Relaxed structures: Sr2TiMnO6

In Sr2TiMnO6, every Sr atom was replaced by Ca, Ba or Pb. Each began in the structure of Sr2TiMnO6, and the atoms and the lattice relaxed within its symmetry.

Ba2TiMnO6 (P4/mmm), spin-polarized, not the ground state, relaxed in LDA (VASP):
{"group": "P4/mmm", "cell": {"a": 3.917, "c": 7.763}, "sites": [["Ba", "2g", 0, 0, 0.2554], ["Mn", "1d", 0.5, 0.5, 0.5], ["O", "2e", 0, 0.5, 0.5], ["O", "2f", 0, 0.5, 0], ["O", "2h", 0.5, 0.5, 0.2563], ["Ti", "1c", 0.5, 0.5, 0]]}

Ca2TiMnO6 (P4/mmm), held on the lattice of Sr2TiMnO6, spin-polarized, relaxed in LDA (VASP):
{"group": "P4/mmm", "cell": {"a": 3.815, "c": 7.567}, "sites": [["Ca", "2g", 0, 0, 0.2603], ["Mn", "1d", 0.5, 0.5, 0.5], ["O", "2e", 0, 0.5, 0.5], ["O", "2f", 0, 0.5, 0], ["O", "2h", 0.5, 0.5, 0.2569], ["Ti", "1c", 0.5, 0.5, 0]]}
